Relaxed structures: C9H8INO2S

Hydrostatic pressure was applied to C9H8INO2S. The atoms and the lattice relaxed at each pressure.

C9H8INO2S (P-1), relaxed in r2SCAN+D3(BJ):
{"group": "P-1", "cell": {"a": 4.225, "b": 9.231, "c": 13.617, "alpha": 87.43, "beta": 82.51, "gamma": 86.88}, "sites": [["C", "2i", 0.0517, 0.692, 0.4894], ["C", "2i", 0.0852, 0.1817, 0.5676], ["C", "2i", 0.1479, 0.2803, 0.068], ["C", "2i", 0.3002, 0.2439, 0.1526], ["C", "2i", 0.3037, 0.65, 0.6342], ["C", "2i", 0.3458, 0.1014, 0.188], ["C", "2i", 0.3992, 0.5079, 0.1877], ["C", "2i", 0.4174, 0.3488, 0.2111], ["C", "2i", 0.4525, 0.7186, 0.7098], ["H", "2i", 0.0997, 0.891, 0.4012], ["H", "2i", 0.1304, 0.3815, 0.4788], ["H", "2i", 0.1948, 0.2232, 0.6282], ["H", "2i", 0.2363, 0.629, 0.4437], ["H", "2i", 0.2516, 0.564, 0.2476], ["H", "2i", 0.2675, 0.1196, 0.5206], ["H", "2i", 0.2979, 0.5317, 0.119], ["H", "2i", 0.3646, 0.4478, 0.8191], ["I", "2i", 0.2212, 0.9159, 0.1267], ["N", "2i", 0.0178, 0.3094, 0.9995], ["O", "2i", 0.197, 0.7492, 0.5696], ["O", "2i", 0.28, 0.5198, 0.6299], ["S", "2i", 0.4736, 0.9052, 0.7077]]}

C9H8INO2S (P-1), relaxed in rVV10:
{"group": "P-1", "cell": {"a": 4.223, "b": 9.202, "c": 13.551, "alpha": 87.01, "beta": 81.71, "gamma": 86.95}, "sites": [["C", "2i", 0.0579, 0.6931, 0.4861], ["C", "2i", 0.0839, 0.1787, 0.5697], ["C", "2i", 0.1476, 0.2814, 0.066], ["C", "2i", 0.2988, 0.2447, 0.1514], ["C", "2i", 0.3079, 0.6483, 0.634], ["C", "2i", 0.3432, 0.1009, 0.1875], ["C", "2i", 0.3956, 0.5113, 0.186], ["C", "2i", 0.4155, 0.3505, 0.21], ["C", "2i", 0.4553, 0.7173, 0.71], ["H", "2i", 0.0992, 0.8983, 0.4], ["H", "2i", 0.1233, 0.3835, 0.482], ["H", "2i", 0.1876, 0.2194, 0.6322], ["H", "2i", 0.234, 0.5665, 0.245], ["H", "2i", 0.2479, 0.6325, 0.4388], ["H", "2i", 0.2743, 0.1199, 0.5214], ["H", "2i", 0.3048, 0.5351, 0.1148], ["H", "2i", 0.3694, 0.4415, 0.8179], ["I", "2i", 0.2167, 0.9129, 0.1257], ["N", "2i", 0.0172, 0.3093, 0.9967], ["O", "2i", 0.2014, 0.7499, 0.5683], ["O", "2i", 0.2839, 0.5163, 0.6297], ["S", "2i", 0.4768, 0.9065, 0.707]]}

C9H8INO2S (P-1), relaxed in HSE06+D3(BJ):
{"group": "P-1", "cell": {"a": 4.262, "b": 9.255, "c": 13.598, "alpha": 87.18, "beta": 83.09, "gamma": 87.09}, "sites": [["C", "2i", 0.0601, 0.6937, 0.4893], ["C", "2i", 0.0771, 0.1805, 0.5677], ["C", "2i", 0.1498, 0.28, 0.066], ["C", "2i", 0.302, 0.244, 0.1513], ["C", "2i", 0.3059, 0.6505, 0.6346], ["C", "2i", 0.3479, 0.1026, 0.1866], ["C", "2i", 0.3972, 0.5071, 0.1868], ["C", "2i", 0.4183, 0.3484, 0.2098], ["C", "2i", 0.4513, 0.719, 0.7113], ["H", "2i", 0.1041, 0.8938, 0.4022], ["H", "2i", 0.1196, 0.381, 0.4807], ["H", "2i", 0.1834, 0.2214, 0.6292], ["H", "2i", 0.2431, 0.6326, 0.4435], ["H", "2i", 0.2504, 0.5616, 0.2464], ["H", "2i", 0.2596, 0.1203, 0.5212], ["H", "2i", 0.2954, 0.5312, 0.1179], ["H", "2i", 0.3703, 0.4473, 0.8196], ["I", "2i", 0.2214, 0.9182, 0.1263], ["N", "2i", 0.0217, 0.3076, 0.9972], ["O", "2i", 0.2006, 0.7488, 0.5701], ["O", "2i", 0.2851, 0.5213, 0.63], ["S", "2i", 0.4707, 0.9043, 0.7093]]}

C9H8INO2S (P-1), at 1.5 GPa, relaxed in r2SCAN+D3(BJ):
{"group": "P-1", "cell": {"a": 4.067, "b": 8.938, "c": 13.264, "alpha": 91.43, "beta": 98.05, "gamma": 93.77}, "sites": [["C", "2i", 0.0702, 0.6491, 0.3678], ["C", "2i", 0.1594, 0.2823, 0.7083], ["C", "2i", 0.2153, 0.713, 0.066], ["C", "2i", 0.3307, 0.1758, 0.4287], ["C", "2i", 0.3662, 0.3537, 0.7889], ["C", "2i", 0.401, 0.5178, 0.8123], ["C", "2i", 0.4541, 0.7528, 0.1515], ["C", "2i", 0.4673, 0.6942, 0.5148], ["C", "2i", 0.4695, 0.0997, 0.8126], ["H", "2i", 0.1596, 0.5618, 0.8166], ["H", "2i", 0.1599, 0.2188, 0.3672], ["H", "2i", 0.1855, 0.1123, 0.4783], ["H", "2i", 0.319, 0.6301, 0.5634], ["H", "2i", 0.3789, 0.3827, 0.5186], ["H", "2i", 0.4384, 0.4567, 0.1158], ["H", "2i", 0.4885, 0.0997, 0.3958], ["H", "2i", 0.4927, 0.4239, 0.2482], ["I", "2i", 0.342, 0.0905, 0.1251], ["N", "2i", 0.0125, 0.6811, 0.9973], ["O", "2i", 0.1035, 0.5151, 0.3717], ["O", "2i", 0.2399, 0.7526, 0.4334], ["S", "2i", 0.1854, 0.0907, 0.706]]}

C9H8INO2S (P-1), at 1.5 GPa, relaxed in rVV10:
{"group": "P-1", "cell": {"a": 4.101, "b": 8.952, "c": 13.158, "alpha": 91.6, "beta": 97.58, "gamma": 93.78}, "sites": [["C", "2i", 0.0663, 0.648, 0.368], ["C", "2i", 0.1621, 0.283, 0.7084], ["C", "2i", 0.2131, 0.7128, 0.0649], ["C", "2i", 0.3318, 0.1743, 0.4267], ["C", "2i", 0.3693, 0.3543, 0.7895], ["C", "2i", 0.4056, 0.5193, 0.8134], ["C", "2i", 0.4512, 0.7526, 0.151], ["C", "2i", 0.4645, 0.6946, 0.5175], ["C", "2i", 0.4728, 0.0993, 0.8127], ["H", "2i", 0.1627, 0.2171, 0.3642], ["H", "2i", 0.1661, 0.5642, 0.8192], ["H", "2i", 0.1851, 0.1124, 0.4777], ["H", "2i", 0.3157, 0.6318, 0.5675], ["H", "2i", 0.3839, 0.3837, 0.5167], ["H", "2i", 0.4321, 0.4551, 0.1144], ["H", "2i", 0.4872, 0.0962, 0.3935], ["H", "2i", 0.4889, 0.4221, 0.2483], ["I", "2i", 0.3363, 0.0925, 0.1243], ["N", "2i", 0.0102, 0.682, 0.9954], ["O", "2i", 0.1004, 0.5128, 0.3715], ["O", "2i", 0.2363, 0.753, 0.4347], ["S", "2i", 0.1879, 0.0897, 0.7053]]}

C9H8INO2S (P-1), at 1.5 GPa, relaxed in HSE06+D3(BJ):
{"group": "P-1", "cell": {"a": 4.07, "b": 8.934, "c": 13.317, "alpha": 91.82, "beta": 98.53, "gamma": 93.42}, "sites": [["C", "2i", 0.068, 0.6496, 0.3675], ["C", "2i", 0.1592, 0.2817, 0.7098], ["C", "2i", 0.2162, 0.7136, 0.0642], ["C", "2i", 0.3396, 0.174, 0.4285], ["C", "2i", 0.3664, 0.3534, 0.79], ["C", "2i", 0.4049, 0.5175, 0.8127], ["C", "2i", 0.4551, 0.7531, 0.1503], ["C", "2i", 0.4587, 0.696, 0.515], ["C", "2i", 0.4682, 0.1, 0.8139], ["H", "2i", 0.1655, 0.5633, 0.8173], ["H", "2i", 0.1723, 0.2163, 0.3659], ["H", "2i", 0.1909, 0.1129, 0.4772], ["H", "2i", 0.31, 0.6338, 0.5633], ["H", "2i", 0.3861, 0.3825, 0.5163], ["H", "2i", 0.4313, 0.4565, 0.1159], ["H", "2i", 0.4902, 0.4261, 0.2478], ["H", "2i", 0.4971, 0.0959, 0.3975], ["I", "2i", 0.3408, 0.0894, 0.1248], ["N", "2i", 0.0159, 0.6829, 0.995], ["O", "2i", 0.0989, 0.5161, 0.3717], ["O", "2i", 0.2356, 0.7523, 0.433], ["S", "2i", 0.1835, 0.0907, 0.7078]]}

C9H8INO2S (P-1), at 3 GPa, relaxed in r2SCAN+D3(BJ):
{"group": "P-1", "cell": {"a": 4.019, "b": 8.782, "c": 12.851, "alpha": 90.99, "beta": 96.66, "gamma": 94.27}, "sites": [["C", "2i", 0.0733, 0.6492, 0.3696], ["C", "2i", 0.1596, 0.2823, 0.707], ["C", "2i", 0.2105, 0.7093, 0.0656], ["C", "2i", 0.322, 0.1737, 0.4258], ["C", "2i", 0.3658, 0.3561, 0.7883], ["C", "2i", 0.3962, 0.5226, 0.8118], ["C", "2i", 0.4516, 0.7511, 0.1512], ["C", "2i", 0.4718, 0.6949, 0.5177], ["C", "2i", 0.4735, 0.0986, 0.8129], ["H", "2i", 0.1448, 0.2185, 0.3656], ["H", "2i", 0.1508, 0.566, 0.8148], ["H", "2i", 0.1811, 0.1062, 0.4785], ["H", "2i", 0.3222, 0.6289, 0.569], ["H", "2i", 0.3758, 0.3829, 0.5184], ["H", "2i", 0.4508, 0.4516, 0.1138], ["H", "2i", 0.4782, 0.0986, 0.3884], ["H", "2i", 0.4876, 0.4171, 0.2498], ["I", "2i", 0.3379, 0.094, 0.1232], ["N", "2i", 0.0036, 0.6754, 0.9972], ["O", "2i", 0.1097, 0.5131, 0.3731], ["O", "2i", 0.2421, 0.7547, 0.4359], ["S", "2i", 0.1889, 0.0882, 0.705]]}

C9H8INO2S (P-1), at 3 GPa, relaxed in rVV10:
{"group": "P-1", "cell": {"a": 4.046, "b": 8.799, "c": 12.832, "alpha": 91.15, "beta": 96.33, "gamma": 94.28}, "sites": [["C", "2i", 0.0706, 0.6484, 0.3693], ["C", "2i", 0.1609, 0.2828, 0.7073], ["C", "2i", 0.2097, 0.7092, 0.0648], ["C", "2i", 0.3217, 0.172, 0.4247], ["C", "2i", 0.3676, 0.3564, 0.7889], ["C", "2i", 0.4009, 0.5238, 0.8125], ["C", "2i", 0.4501, 0.7512, 0.1507], ["C", "2i", 0.4698, 0.6957, 0.5196], ["C", "2i", 0.4757, 0.098, 0.8131], ["H", "2i", 0.1488, 0.2168, 0.3629], ["H", "2i", 0.1569, 0.5693, 0.8149], ["H", "2i", 0.1755, 0.1071, 0.4781], ["H", "2i", 0.318, 0.6314, 0.5719], ["H", "2i", 0.3792, 0.3839, 0.5164], ["H", "2i", 0.448, 0.4504, 0.1123], ["H", "2i", 0.4765, 0.094, 0.3884], ["H", "2i", 0.4777, 0.4165, 0.2492], ["I", "2i", 0.333, 0.0961, 0.1225], ["N", "2i", 0.0025, 0.676, 0.9959], ["O", "2i", 0.1067, 0.5112, 0.3728], ["O", "2i", 0.2408, 0.7555, 0.4363], ["S", "2i", 0.1901, 0.087, 0.7047]]}

C9H8INO2S (P-1), at 3 GPa, relaxed in HSE06+D3(BJ):
{"group": "P-1", "cell": {"a": 4.013, "b": 8.768, "c": 12.906, "alpha": 91.32, "beta": 97.04, "gamma": 94.03}, "sites": [["C", "2i", 0.0726, 0.6497, 0.3692], ["C", "2i", 0.1586, 0.2817, 0.7083], ["C", "2i", 0.2113, 0.7097, 0.064], ["C", "2i", 0.3281, 0.1717, 0.4258], ["C", "2i", 0.3655, 0.3559, 0.7892], ["C", "2i", 0.4002, 0.5228, 0.8118], ["C", "2i", 0.4529, 0.7514, 0.1503], ["C", "2i", 0.4654, 0.6967, 0.5176], ["C", "2i", 0.4719, 0.0987, 0.8142], ["H", "2i", 0.1557, 0.2162, 0.364], ["H", "2i", 0.1563, 0.5682, 0.8146], ["H", "2i", 0.1813, 0.107, 0.4776], ["H", "2i", 0.3147, 0.6326, 0.5687], ["H", "2i", 0.3802, 0.3828, 0.5162], ["H", "2i", 0.4441, 0.451, 0.1142], ["H", "2i", 0.4829, 0.4191, 0.2498], ["H", "2i", 0.4848, 0.094, 0.3908], ["I", "2i", 0.337, 0.0932, 0.1229], ["N", "2i", 0.0065, 0.6768, 0.9953], ["O", "2i", 0.1067, 0.514, 0.3731], ["O", "2i", 0.2402, 0.7547, 0.4352], ["S", "2i", 0.1861, 0.0879, 0.7069]]}
